Computed properties of Ag2TeO3 (C2/m)

This crystal was modelled from Rb2TeO3 (C2/m) by replacing Rb by Ag.

VASP relaxed the cell in PBEsol, with PBE PAW potentials (O, Ag, Te), a 520 eV cutoff, Gaussian smearing of 0.02 eV. That geometry also served for the hybrid HSE06@PBE (GPAW) and r2SCAN (VASP).

Computing times, on virtual CPUs of a shared server
Method | k-points | One run
PBEsol (VASP) | 4×4×3 | not given
r2SCAN (VASP) | 4×4×3 | not given
HSE06@PBE (GPAW) | 2×2×2 | 2.4 min on 4 CPUs
One run is the wall time to compute the 12-atom cell from scratch, at fixed geometry with those k-points, plus any analysis of its bands, orbitals and charges, which differs between methods.

An atom moved by 1.4 Å as the cell relaxed, so its bonds may not be those that it was built with. The cell's proportions changed by 68% as it relaxed. A machine-learned potential finds that this structure, once disturbed, distorts and gains at least 19 meV per atom. Spin-orbit coupling is left out of the properties listed below, though the crystal holds Te.

Property | Method and value
Band gap (eV) | PBEsol gives 0.93, HSE06@PBE gives 2.39, r2SCAN gives 1.25
Formation energy (eV/atom) | PBEsol gives −0.499
Volume per atom (Å³) | PBEsol gives 18.33
Harmonic-mean electron mass (m_e) | PBEsol gives 1.018

In PBEsol the gap is direct; the valence edge is mainly Ag d and O p; the conduction edge is mainly O p, Ag s and Te p. Local-orbital PBE in the program CP2K disagrees on the volume per atom, giving 20.39 Å³. The machine-learned potential SevenNet-l3i5 has no result, as it relaxes the crystal to another structure.

{"space_group": "C2/m (No. 12)", "abc_angstrom": [11.567, 6.151, 7.448], "angles": [90, 123.87, 90], "sites": [["O", "8j", 0.3338, 0.2191, 0.2791], ["O", "4i", 0.133, 0, 0.3301], ["Ag", "2a", 0, 0, 0], ["Ag", "4i", 0.7538, 0, 0.0385], ["Ag", "2c", 0, 0, 0.5], ["Te", "4i", 0.3273, 0, 0.4514]]}

Te has 3 O at 1.89 to 1.90 Å.